Crystal record: SmNiFeGa2 (I-4m2)

This crystal was modelled from SmNiFeSn2 (I-4m2; itself made from SmCo2Ge2 by substitution) by replacing Sn by Ga.

We optimised the atoms and lattice with plane-wave PBEsol in VASP, keeping the symmetry. For comparison we relaxed it with the machine-learned potential MACE-MPA-0.

Computing times, on virtual CPUs of a shared server
Method | k-points | One run
PBEsol (VASP) | 10×10×10 | 2.9 min on 12 CPUs
MACE-MPA-0 | n/a | under 1 s on 1 CPU
One run is the wall time to compute the 5-atom cell from scratch, at fixed geometry with those k-points, plus any analysis of its bands, orbitals and charges, which differs between methods.

The density of states is a broadened average over interpolated bands, and can be 20% or more from the value at the Fermi level itself. PBEsol: Without U the 4f levels lie too near the Fermi level. Bulk SmNiFeGa2 was computed with parallel spins. At its relaxed geometry under PBEsol, one antiparallel start ends about 20 meV per magnetic atom lower, so the moment, gap and stability given are not the ground state's.

data_SmNiFeGa2
_symmetry_space_group_name_H-M 'I-4m2'
_symmetry_Int_Tables_number 119
_cell_length_a 3.973
_cell_length_b 3.973
_cell_length_c 10.474
_cell_angle_alpha 90
_cell_angle_beta 90
_cell_angle_gamma 90
loop_
_atom_site_label
_atom_site_fract_x
_atom_site_fract_y
_atom_site_fract_z
Fe1 0 0.5 0.25
Ni1 0.5 0 0.25
Ga1 0 0 0.3736
Sm1 0 0 0

Property | Method and value
Formation energy (eV/atom) | PBEsol gives −0.331, MACE-MPA-0 gives −0.402
Spin moment per atom (μB) | PBEsol gives 1.43
Volume per atom (Å³) | PBEsol gives 16.53, MACE-MPA-0 gives 17.35
Bulk modulus (GPa) | MACE-MPA-0 gives 74
Density of states at E_F (states/eV per atom) | PBEsol gives 2.42

It has no band gap in PBEsol, and the states at the Fermi level are mainly Sm f and Fe d.

At 0 K, MACE-MPA-0 finds it unstable, with imaginary vibration in a supercell of 40 atoms (down to 43i cm⁻¹).